Relaxed structures: YMnGeO5

In YMnGeO5, one Ge atom in 4 was replaced by Al, In or Sb. All runs used one cell of 32 atoms, in which the atoms and the lattice relaxed.

YMnGeO5 (P-1), spin-polarized, relaxed in HSE06:
{"group": "P-1", "cell": {"a": 5.501, "b": 5.685, "c": 6.861, "alpha": 107.3, "beta": 97.94, "gamma": 107.91}, "sites": [["Ge", "2i", 0.3033, 0.6608, 0.7399], ["Mn", "1a", 0, 0, 0], ["Mn", "1b", 0, 0, 0.5], ["O", "2i", 0.0305, 0.6557, 0.8491], ["O", "2i", 0.0859, 0.9247, 0.24], ["O", "2i", 0.2857, 0.344, 0.5949], ["O", "2i", 0.3274, 0.8589, 0.588], ["O", "2i", 0.4342, 0.2515, 0.0412], ["Y", "2i", 0.3554, 0.7023, 0.2279]]}

YMnGeO5 (P-1), spin-polarized, relaxed in PBEsol:
{"group": "P-1", "cell": {"a": 5.477, "b": 5.666, "c": 6.836, "alpha": 107.43, "beta": 98.34, "gamma": 107.72}, "sites": [["Ge", "2i", 0.3055, 0.6615, 0.7382], ["Mn", "1a", 0, 0, 0], ["Mn", "1b", 0, 0, 0.5], ["O", "2i", 0.0335, 0.6552, 0.853], ["O", "2i", 0.081, 0.9238, 0.2398], ["O", "2i", 0.2877, 0.3416, 0.5897], ["O", "2i", 0.3291, 0.8618, 0.5858], ["O", "2i", 0.4277, 0.252, 0.0395], ["Y", "2i", 0.3536, 0.7001, 0.2241]]}

Al substituting for Ge in YMnGeO5 (P-1), 1 in 4, spin-polarized, relaxed in HSE06:
32
Lattice="3.7328 5.4125 0.0053 2.7263 -2.9059 -6.3509 -4.4004 2.3725 -6.3298" pbc="T T T"
O 2.431 3.892 -11.139
O 0.693 2 -10.055
Mn 1.572 3.686 -9.496
O -1.344 -0.103 -8.927
O 3.491 2.729 -8.941
Al -1.97 1.24 -8.014
Ge 3.498 1.284 -8
O 0.662 3.412 -7.872
Y 0.458 -0.735 -7.768
Y -1.173 4.592 -7.726
O 1.939 0.95 -7.267
O 0.234 6.295 -7.232
O -0.832 1.191 -6.662
O 4.582 1.183 -6.62
Mn 0.952 2.402 -6.358
Mn -0.639 7.755 -6.332
O -2.508 3.629 -6.009
O 2.895 3.755 -6.045
O 1.826 -1.448 -5.423
O 0.14 3.935 -5.408
Y 1.581 5.68 -5.017
Y 3.228 0.295 -4.904
O 1.324 1.438 -4.806
Ge 3.996 3.66 -4.679
Ge -1.398 3.591 -4.648
O -1.197 2.116 -3.696
O 3.999 2.213 -3.735
O 3.424 5.023 -3.73
Mn 0.548 1.199 -3.149
O 2.181 0.343 -2.657
O 1.349 2.835 -2.606
O -0.298 1.003 -1.541

Al substituting for Ge in YMnGeO5 (P-1), 1 in 4, spin-polarized, relaxed in PBEsol:
32
Lattice="3.7194 5.4119 -0.0073 2.7233 -2.8956 -6.321 -4.3559 2.3671 -6.2843" pbc="T T T"
O 2.419 3.89 -11.087
O 0.708 2.002 -9.967
Mn 1.595 3.692 -9.451
O -1.306 -0.1 -8.902
O 3.465 2.767 -8.923
Al -1.928 1.249 -7.975
Ge 3.512 1.311 -7.969
O 0.724 3.417 -7.833
Y 0.477 -0.725 -7.706
Y -1.139 4.58 -7.67
O 1.957 0.943 -7.209
O 0.264 6.286 -7.187
O -0.788 1.175 -6.614
O 4.598 1.209 -6.57
Mn 0.977 2.402 -6.326
Mn -0.619 7.747 -6.306
O -2.507 3.637 -5.987
O 2.873 3.75 -6.038
O 1.821 -1.43 -5.418
O 0.148 3.942 -5.409
Y 1.593 5.674 -5.003
Y 3.22 0.296 -4.895
O 1.314 1.45 -4.788
Ge 3.981 3.649 -4.658
Ge -1.387 3.579 -4.614
O -1.208 2.095 -3.662
O 4.025 2.186 -3.707
O 3.394 5.001 -3.69
Mn 0.555 1.206 -3.134
O 2.225 0.358 -2.657
O 1.381 2.863 -2.626
O -0.278 1.002 -1.523

Al substituting for Ge in YMnGeO5 (P-1), 1 in 4, spin-polarized, relaxed in r2SCAN:
32
Lattice="3.7336 5.4176 -0.001 2.7416 -2.9115 -6.3519 -4.3878 2.3727 -6.3128" pbc="T T T"
O 2.441 3.882 -11.134
O 0.713 1.986 -10.021
Mn 1.594 3.688 -9.489
O -1.321 -0.095 -8.934
O 3.509 2.74 -8.944
Al -1.945 1.243 -8.007
Ge 3.527 1.289 -8.006
O 0.696 3.423 -7.862
Y 0.479 -0.732 -7.751
Y -1.156 4.594 -7.707
O 1.976 0.942 -7.256
O 0.264 6.296 -7.221
O -0.802 1.189 -6.656
O 4.618 1.187 -6.624
Mn 0.974 2.404 -6.351
Mn -0.632 7.758 -6.326
O -2.519 3.635 -5.991
O 2.884 3.749 -6.043
O 1.817 -1.448 -5.435
O 0.134 3.943 -5.408
Y 1.59 5.679 -5.014
Y 3.24 0.281 -4.916
O 1.327 1.431 -4.809
Ge 3.995 3.653 -4.678
Ge -1.397 3.589 -4.632
O -1.201 2.107 -3.689
O 4.014 2.199 -3.738
O 3.426 5.008 -3.711
Mn 0.557 1.2 -3.148
O 2.208 0.348 -2.656
O 1.364 2.856 -2.63
O -0.284 1.013 -1.532

In substituting for Ge in YMnGeO5 (P-1), 1 in 4, spin-polarized, relaxed in HSE06:
32
Lattice="3.625 5.4262 -0.0084 2.7521 -2.9717 -6.379 -4.4929 2.5463 -6.435" pbc="T T T"
O 2.235 4.048 -11.208
O 0.438 2.08 -10.347
Mn 1.356 3.706 -9.592
O 3.351 2.699 -9.051
O 2.269 5.143 -8.863
Ge 3.429 1.278 -8.08
In -1.814 1.551 -8.114
O 0.278 3.292 -8.002
Y -1.33 4.852 -7.903
Y 0.473 -0.811 -7.78
O 1.912 0.934 -7.288
O 0.022 6.461 -7.229
O 4.55 1.126 -6.719
O -0.68 1.047 -6.51
Mn -4.462 2.527 -6.409
Mn 0.817 2.467 -6.4
O -2.414 3.528 -6.278
O 2.87 3.572 -6.142
O 1.875 -1.414 -5.439
O 0.076 4.078 -5.399
Y 3.098 0.489 -5.03
Y 1.356 5.85 -5.011
O 1.254 1.619 -4.846
Ge -1.519 3.711 -4.77
Ge 3.904 3.727 -4.732
O 3.265 5.111 -3.86
O -1.3 2.275 -3.726
O 3.984 2.305 -3.732
Mn 0.464 1.295 -3.213
O 2.107 0.509 -2.879
O 1.273 2.893 -2.633
O -0.31 0.989 -1.571

In substituting for Ge in YMnGeO5 (P-1), 1 in 4, spin-polarized, relaxed in PBEsol:
32
Lattice="3.5056 5.4038 -0.0135 2.7719 -3.0272 -6.3695 -4.4343 2.6017 -6.3899" pbc="T T T"
O 2.137 4.086 -11.141
O 0.365 2.059 -10.24
Mn 1.296 3.69 -9.534
O 3.286 2.648 -9.058
O 2.21 5.076 -8.747
Ge 3.442 1.203 -8.103
In -1.642 1.592 -8.135
O 0.228 3.253 -7.964
Y -1.288 4.884 -7.799
Y 0.562 -0.907 -7.738
O 1.953 0.8 -7.269
O 0.068 6.505 -7.14
O 4.555 1.099 -6.701
O -0.581 1.147 -6.444
Mn 0.851 2.461 -6.357
Mn -4.398 2.585 -6.377
O 2.675 3.491 -6.172
O -2.484 3.637 -6.215
O 1.784 -1.449 -5.525
O 0.005 4.185 -5.378
Y 3.057 0.404 -5.075
Y 1.248 5.943 -5.012
O 1.267 1.631 -4.825
Ge 3.72 3.653 -4.726
Ge -1.557 3.769 -4.699
O 3.099 5.077 -3.89
O 3.914 2.243 -3.707
O -1.308 2.31 -3.671
Mn 0.476 1.262 -3.215
O 2.096 0.448 -2.929
O 1.318 2.86 -2.626
O -0.283 0.924 -1.581

In substituting for Ge in YMnGeO5 (P-1), 1 in 4, spin-polarized, relaxed in r2SCAN:
32
Lattice="3.5922 5.4239 -0.0115 2.7628 -2.9905 -6.385 -4.4829 2.5694 -6.4325" pbc="T T T"
O 2.203 4.068 -11.203
O 0.408 2.069 -10.335
Mn 1.333 3.704 -9.587
O 3.331 2.696 -9.067
O 2.232 5.131 -8.83
Ge 3.441 1.265 -8.106
In -1.737 1.595 -8.128
O 0.231 3.26 -8.004
Y -1.32 4.889 -7.895
Y 0.496 -0.83 -7.77
O 1.938 0.898 -7.294
O 0.059 6.485 -7.208
O 4.571 1.124 -6.738
O -0.632 1.052 -6.502
Mn 0.822 2.468 -6.393
Mn -4.447 2.553 -6.41
O -2.43 3.558 -6.278
O 2.804 3.545 -6.152
O 1.842 -1.42 -5.475
O 0.053 4.11 -5.392
Y 3.092 0.465 -5.063
Y 1.323 5.879 -5.029
O 1.255 1.623 -4.851
Ge -1.537 3.73 -4.759
Ge 3.848 3.708 -4.737
O 3.213 5.095 -3.863
O -1.313 2.288 -3.718
O 3.969 2.287 -3.735
Mn 0.465 1.288 -3.217
O 2.108 0.501 -2.899
O 1.286 2.901 -2.651
O -0.297 0.981 -1.571

Sb substituting for Ge in YMnGeO5 (P-1), 1 in 4, spin-polarized, relaxed in HSE06:
32
Lattice="3.649 5.366 0.0016 2.7744 -2.9518 -6.452 -4.5996 2.5606 -6.5543" pbc="T T T"
O 2.354 4.104 -11.52
O 0.37 2.049 -10.746
Mn 1.318 3.785 -9.789
O 3.244 2.728 -9.084
O -1.33 0.13 -8.924
Y -1.419 4.932 -8.187
Ge 3.407 1.295 -8.103
Sb -1.76 1.75 -8.004
O -0.039 3.002 -8.013
Y 0.453 -0.773 -7.927
O 0.063 6.51 -7.581
O 1.862 0.964 -7.326
O 4.591 1.085 -6.796
Mn -4.568 2.559 -6.584
O -2.381 3.405 -6.617
O -0.892 1.029 -6.443
Mn 0.821 2.418 -6.396
O 2.95 3.488 -6.255
O 1.914 -1.414 -5.497
O 0.022 3.954 -5.476
Y 3.14 0.439 -5.022
Ge -1.648 3.61 -4.967
O 1.283 1.573 -4.853
Y 1.28 5.707 -4.866
Ge 3.953 3.676 -4.822
O 3.24 4.964 -3.89
O -1.537 2.284 -3.828
O 4.053 2.261 -3.788
Mn 0.398 1.27 -3.233
O 2.324 0.399 -2.821
O 1.23 2.933 -2.631
O -0.428 0.991 -1.584

Sb substituting for Ge in YMnGeO5 (P-1), 1 in 4, spin-polarized, relaxed in PBEsol:
32
Lattice="3.6284 5.3697 -0.0053 2.7641 -2.9492 -6.397 -4.5555 2.5584 -6.4869" pbc="T T T"
O 2.283 4.135 -11.347
O 0.368 2.076 -10.607
Mn 1.314 3.762 -9.68
O 3.238 2.751 -9.048
O -1.341 0.056 -8.864
Ge 3.426 1.313 -8.06
Y -1.38 4.925 -8.081
Sb -1.72 1.725 -7.959
O 0.039 3.044 -7.973
Y 0.475 -0.775 -7.837
O 0.106 6.472 -7.404
O 1.885 0.954 -7.253
O 4.615 1.081 -6.734
O -2.357 3.4 -6.554
Mn -4.545 2.563 -6.485
O -0.791 1 -6.404
Mn 0.855 2.447 -6.354
O 2.921 3.449 -6.234
O 1.885 -1.38 -5.479
O 0.047 3.987 -5.434
Y 3.115 0.463 -5.026
Ge -1.622 3.632 -4.898
Y 1.265 5.759 -4.887
O 1.261 1.595 -4.813
Ge 3.909 3.679 -4.776
O 3.176 4.977 -3.851
O -1.517 2.283 -3.769
O 4.033 2.253 -3.74
Mn 0.393 1.269 -3.207
O 2.284 0.396 -2.834
O 1.252 2.918 -2.629
O -0.398 0.965 -1.564

Sb substituting for Ge in YMnGeO5 (P-1), 1 in 4, spin-polarized, relaxed in r2SCAN:
32
Lattice="3.6458 5.3824 -0.0028 2.7825 -2.9626 -6.4396 -4.5765 2.5609 -6.5217" pbc="T T T"
O 2.345 4.122 -11.448
O 0.385 2.047 -10.691
Mn 1.332 3.772 -9.734
O 3.261 2.741 -9.075
O -1.315 0.103 -8.91
Ge 3.437 1.301 -8.103
Y -1.387 4.939 -8.141
Sb -1.728 1.738 -7.99
O 0.005 3.022 -8.007
Y 0.478 -0.779 -7.885
O 0.11 6.494 -7.5
O 1.901 0.956 -7.305
O 4.624 1.099 -6.785
O -2.37 3.402 -6.585
Mn -4.552 2.558 -6.536
O -0.827 1.022 -6.433
Mn 0.852 2.439 -6.383
O 2.917 3.493 -6.237
O 1.883 -1.405 -5.509
O 0.026 3.98 -5.461
Y 3.14 0.437 -5.041
Ge -1.636 3.621 -4.933
Y 1.286 5.732 -4.885
O 1.287 1.581 -4.842
Ge 3.933 3.68 -4.804
O 3.223 4.969 -3.866
O -1.517 2.285 -3.803
O 4.055 2.258 -3.779
Mn 0.401 1.272 -3.225
O 2.311 0.391 -2.833
O 1.249 2.943 -2.64
O -0.406 0.988 -1.574
